Relaxed structures: Cd5S2Se2Te

In Cd5S2Se2Te, one Te atom in 4 was replaced by Sb or I. All runs used one cell of 40 atoms, in which the atoms and the lattice relaxed.

Cd5S2Se2Te (Cm), relaxed in r2SCAN:
{"group": "Cm", "cell": {"a": 22.506, "b": 4.324, "c": 6.085, "beta": 105.64}, "sites": [["Cd", "2a", 0.0099, 0, 0.9899], ["Cd", "2a", 0.0958, 0.5, 0.5733], ["Cd", "2a", 0.1966, 0, 0.1983], ["Cd", "2a", 0.2936, 0.5, 0.7983], ["Cd", "2a", 0.404, 0, 0.4431], ["S", "2a", 0.0058, 0.5, 0.7563], ["S", "2a", 0.1005, 0, 0.349], ["Se", "2a", 0.1929, 0.5, 0.9418], ["Se", "2a", 0.2968, 0, 0.5485], ["Te", "2a", 0.4036, 0.5, 0.1516]]}

Sb substituting for Te in Cd5S2Se2Te (Cm), 1 in 4, relaxed in r2SCAN:
40
Lattice="-1.6792 8.477 5.9515 1.6792 8.477 -5.9514 -11.28 -2.1193 0.0154" pbc="T T T"
Cd -5.24 6.358 -4.765
Cd -1.18 6.377 -3.412
Cd -1.194 10.58 -3.419
Se -5.755 4.231 -3.274
Se -5.766 8.485 -3.279
Cd -8.342 4.389 -2.708
Cd -8.354 8.327 -2.718
S -1.69 4.256 -2.059
S -1.706 8.478 -2.05
S -1.682 12.697 -2.053
Cd -4.107 4.262 -1.184
Cd -4.116 8.459 -1.189
Cd -4.089 12.697 -1.165
Te -8.851 2.238 -0.893
Te -8.849 10.476 -0.896
Sb -8.867 6.361 -0.819
Cd -0.259 -0.002 0.02
Cd -0.248 4.272 0.048
Cd -0.198 8.478 0.048
Cd -0.241 12.683 0.053
Se -4.456 2.141 0.369
Se -4.457 6.359 0.386
Se -4.464 10.576 0.371
Se -4.424 14.833 0.366
Cd -6.957 2.16 1.202
Cd -6.989 6.357 1.178
Cd -6.963 10.555 1.203
S -0.554 2.125 1.421
S -0.541 14.829 1.428
S -0.553 6.355 1.501
S -0.563 10.599 1.501
Cd -2.885 6.344 2.54
Cd -2.896 10.607 2.539
Se -7.469 8.471 2.748
Se -7.457 4.243 2.75
Cd -10.045 4.194 3.332
Cd -10.056 8.521 3.333
S -3.383 8.477 3.88
Cd -5.784 8.492 4.786
Te -10.53 6.355 5.077

Sb substituting for Te in Cd5S2Se2Te (Cm), 1 in 4, relaxed in PBEsol (doubtful: it relaxed to a cell whose proportions differ from the given one's by over 8%):
40
Lattice="-1.6656 8.386 5.9035 1.666 8.386 -5.9032 -11.1764 -2.0968 0.0191" pbc="T T T"
Cd -5.189 6.29 -4.728
Cd -1.165 6.309 -3.382
Cd -1.179 10.466 -3.389
Se -5.715 8.395 -3.252
Se -5.702 4.184 -3.247
Cd -8.265 4.354 -2.692
Cd -8.279 8.226 -2.702
S -1.673 4.211 -2.04
S -1.687 8.387 -2.03
S -1.665 12.56 -2.034
Cd -4.067 4.216 -1.176
Cd -4.077 8.369 -1.183
Cd -4.049 12.558 -1.155
Te -8.77 2.228 -0.885
Te -8.767 10.349 -0.887
Sb -8.787 6.292 -0.799
Cd -0.255 -0.002 0.016
Cd -0.24 4.227 0.047
Cd -0.202 8.387 0.052
Cd -0.233 12.546 0.052
Se -4.414 2.119 0.371
Se -4.414 6.291 0.385
Se -4.421 10.461 0.372
Se -4.38 14.674 0.365
Cd -6.897 2.139 1.189
Cd -6.919 6.289 1.176
Cd -6.902 10.439 1.191
S -0.552 2.102 1.406
S -0.538 14.669 1.414
S -0.546 6.287 1.491
S -0.557 10.484 1.49
Cd -2.856 6.274 2.522
Cd -2.867 10.495 2.521
Se -7.394 4.199 2.732
Se -7.406 8.379 2.73
Cd -9.959 4.142 3.316
Cd -9.971 8.435 3.317
S -3.354 8.386 3.849
Cd -5.731 8.403 4.747
Te -10.435 6.287 5.042

Sb substituting for Te in Cd5S2Se2Te (Cm), 1 in 4, relaxed in HSE06:
40
Lattice="-1.6805 8.502 5.9553 1.6801 8.5019 -5.9553 -11.2928 -2.1252 0.014" pbc="T T T"
Cd -5.253 6.377 -4.771
Cd -1.185 6.395 -3.419
Cd -1.198 10.612 -3.426
Se -5.765 4.246 -3.28
Se -5.773 8.508 -3.284
Cd -8.353 4.401 -2.717
Cd -8.361 8.353 -2.726
S -1.689 4.267 -2.06
S -1.702 8.503 -2.052
S -1.682 12.736 -2.056
Cd -4.109 4.272 -1.184
Cd -4.116 8.485 -1.188
Cd -4.093 12.735 -1.169
Te -8.858 2.263 -0.892
Te -8.857 10.489 -0.895
Sb -8.875 6.38 -0.813
Cd -0.25 -0.001 0.014
Cd -0.242 4.283 0.048
Cd -0.198 8.503 0.055
Cd -0.235 12.722 0.052
Se -4.466 2.144 0.365
Se -4.472 6.377 0.38
Se -4.475 10.61 0.366
Se -4.435 14.877 0.361
Cd -6.968 2.165 1.205
Cd -7.002 6.377 1.195
Cd -6.975 10.588 1.207
S -0.549 2.128 1.42
S -0.539 14.875 1.426
S -0.549 6.369 1.504
S -0.559 10.635 1.504
Cd -2.891 6.363 2.533
Cd -2.899 10.638 2.533
Se -7.472 4.251 2.752
Se -7.483 8.502 2.751
Cd -10.064 4.198 3.349
Cd -10.075 8.553 3.351
S -3.383 8.502 3.88
Cd -5.787 8.516 4.787
Te -10.537 6.375 5.075

I substituting for Te in Cd5S2Se2Te (Cm), 1 in 4, relaxed in r2SCAN:
40
Lattice="-1.6644 8.6725 5.8881 1.6706 8.6845 -5.9039 -11.2912 -2.1737 -0.0079" pbc="T T T"
Cd 1.418 8.68 -5.866
Cd -5.28 6.505 -4.751
Cd -1.226 6.497 -3.391
Cd -1.213 10.862 -3.386
Se -5.765 4.356 -3.252
Se -5.764 8.664 -3.262
Cd -8.337 4.184 -2.765
Cd -8.336 8.826 -2.763
S -1.691 4.339 -2.066
S -1.662 8.68 -2.071
S -1.688 13.027 -2.083
Cd -4.099 4.318 -1.167
Cd -4.092 8.693 -1.187
Cd -4.1 13.014 -1.184
Te -8.868 2.203 -0.883
I -8.851 6.509 -0.896
Te -8.867 10.814 -0.889
Cd -0.265 4.332 0.048
Cd -0.269 13.023 0.038
Cd -0.45 8.68 0.149
Se -4.448 2.161 0.339
Se -4.448 6.512 0.308
Se -4.441 10.85 0.322
Se -4.443 15.188 0.311
Cd -6.942 2.159 1.18
Cd -6.933 10.85 1.171
S -0.549 2.157 1.426
Cd -6.829 6.507 1.386
S -0.529 6.494 1.441
S -0.528 10.865 1.438
S -0.549 15.199 1.416
Cd -2.88 6.503 2.502
Cd -2.88 10.847 2.507
Se -7.478 4.309 2.661
Se -7.474 8.705 2.659
Cd -10.07 4.315 3.305
Cd -10.066 8.683 3.3
S -3.351 8.674 3.811
Cd -5.759 8.672 4.713
Te -10.533 6.502 4.989

I substituting for Te in Cd5S2Se2Te (Cm), 1 in 4, relaxed in PBEsol (doubtful: it relaxed to a cell whose proportions differ from the given one's by over 8%):
40
Lattice="-1.6506 8.5861 5.8377 1.6566 8.5979 -5.8533 -11.1821 -2.1519 -0.0036" pbc="T T T"
Cd 1.41 8.593 -5.817
Cd -5.227 6.44 -4.711
Cd -1.211 6.43 -3.358
Cd -1.198 10.754 -3.354
Se -5.711 4.313 -3.222
Se -5.709 8.575 -3.23
Cd -8.262 4.154 -2.727
Cd -8.26 8.727 -2.724
S -1.644 8.593 -2.053
S -1.669 12.899 -2.065
S -1.673 4.293 -2.046
Cd -4.058 4.273 -1.156
Cd -4.05 8.608 -1.174
Cd -4.059 12.888 -1.178
Te -8.783 2.18 -0.868
I -8.768 6.444 -0.882
Te -8.782 10.707 -0.875
Cd -0.26 4.287 0.049
Cd -0.264 12.896 0.037
Cd -0.431 8.594 0.142
Se -4.403 2.136 0.339
Se -4.405 6.447 0.307
Se -4.396 10.745 0.321
Se -4.396 15.037 0.311
Cd -6.876 2.135 1.173
Cd -6.868 10.744 1.162
S -0.544 2.133 1.414
Cd -6.776 6.443 1.364
S -0.524 6.429 1.427
S -0.522 10.758 1.424
S -0.545 15.048 1.403
Cd -2.852 6.441 2.48
Cd -2.849 10.738 2.486
Se -7.412 4.266 2.639
Se -7.407 8.621 2.637
Cd -9.979 4.271 3.281
Cd -9.975 8.6 3.275
S -3.319 8.588 3.779
Cd -5.704 8.584 4.669
Te -10.434 6.438 4.949

I substituting for Te in Cd5S2Se2Te (Cm), 1 in 4, relaxed in HSE06:
40
Lattice="-1.6717 8.6725 5.9165 1.6702 8.6715 -5.9155 -11.3181 -2.167 -0.0113" pbc="T T T"
Cd 1.426 8.67 -5.881
Cd -5.301 6.5 -4.759
Cd -1.229 6.492 -3.404
Cd -1.22 10.853 -3.397
Se -5.79 4.346 -3.261
Se -5.79 8.66 -3.266
Cd -8.363 4.186 -2.764
Cd -8.363 8.825 -2.761
S -1.699 4.335 -2.066
S -1.674 8.672 -2.065
S -1.698 13.012 -2.07
Cd -4.114 4.32 -1.171
Cd -4.112 8.689 -1.187
Cd -4.114 13.006 -1.174
Te -8.887 2.2 -0.888
I -8.872 6.506 -0.896
Te -8.889 10.809 -0.886
Cd -0.262 4.336 0.042
Cd -0.267 13.009 0.043
Cd -0.452 8.675 0.149
Se -4.464 2.163 0.341
Se -4.465 6.509 0.32
Se -4.463 10.84 0.336
Se -4.466 15.177 0.331
Cd -6.962 2.168 1.182
Cd -6.96 10.842 1.183
S -0.543 2.16 1.436
Cd -6.85 6.507 1.392
S -0.548 15.184 1.439
S -0.529 6.493 1.456
S -0.532 10.852 1.459
Cd -2.889 6.502 2.515
Cd -2.895 10.843 2.521
Se -7.499 4.313 2.676
Se -7.498 8.699 2.679
Cd -10.096 4.327 3.321
Cd -10.096 8.681 3.321
S -3.363 8.67 3.842
Cd -5.776 8.675 4.739
Te -10.558 6.504 5.014
